Tetragonal Zr2CuAs4 from first principles

The starting structure is a calculated one from the Alexandria database (agm003450848).

Method
Structure relaxed by r2SCAN in our DFT code. Relaxed separately: PBEsol (our DFT code) and the machine-learned potential MACE-MPA-0.

Computing times, on virtual CPUs of a shared AMD EPYC server
Method | k-points | One run
r2SCAN (our DFT code) | 10×10×4 | 1.7 min on 1 CPU
PBEsol (our DFT code) | 10×10×4 | 63 s on 1 CPU
LAK (VASP) | 10×10×4 | not given
TASK (VASP) | 10×10×4 | not given
HSE06 (our DFT code) | 8×8×3 | 76 s on 4 CPUs
MACE-MPA-0 | n/a | under 1 s on 1 CPU
One run is the wall time to compute the 7-atom cell from scratch, at fixed geometry with those k-points, plus any analysis of its bands, orbitals and charges, which differs between methods.

The resistivity is only the part that phonons cause in a perfect, ordered crystal, by the Boltzmann equation with harmonic phonons and no thermal expansion. In tests, half of 74 compounds measured 1.1 to 2 times r2SCAN's value, or 1.2 to 2.1 times PBEsol's, in part from their defects. A quarter measured more, carbides often several times as much, and a few about a third less than was computed. The mean over directions is the inverse of the mean conductivity, and is near a polycrystal's value. The density of states is a broadened average over interpolated bands, and can be 20% or more from the value at the Fermi level itself.

Structure
The crystal is tetragonal (P-4m2). Its primitive cell in POSCAR format:
Zr2CuAs4
1.0
3.7655 0 0
0 3.7655 0
0 0 9.1461
Cu As Zr
1 4 2
Direct
0 0 0
0.5 0.5 0.5
0 0 0.5
0 0.5 0.8393
0.5 0 0.1607
0 0.5 0.2672
0.5 0 0.7328

Properties
Property | r2SCAN | PBEsol | MACE-MPA-0
Formation energy (eV/atom) | −0.808 | −0.753 | −0.702
Volume per atom (Å³) | 18.53 | 17.97 | 18.44
Resistivity from phonons at 300 K (mean over directions), in μΩ cm | 18.6 | 17.2 | n/a
Bulk modulus (GPa) | n/a | 121 | 120
Density of states at E_F (states/eV per atom) | 0.21 | 0.25 | n/a
Shear modulus (GPa) | n/a | 57 | 59
Debye temperature from elasticity (K) | n/a | 356 | 363
Highest phonon at Γ (cm⁻¹) | n/a | 247 | 217

It has no band gap in r2SCAN, and the states at the Fermi level are mainly As p and Zr d. It has none in HSE06 either.

Stability
At 0 K, r2SCAN finds no imaginary vibration in a supercell of 224 atoms.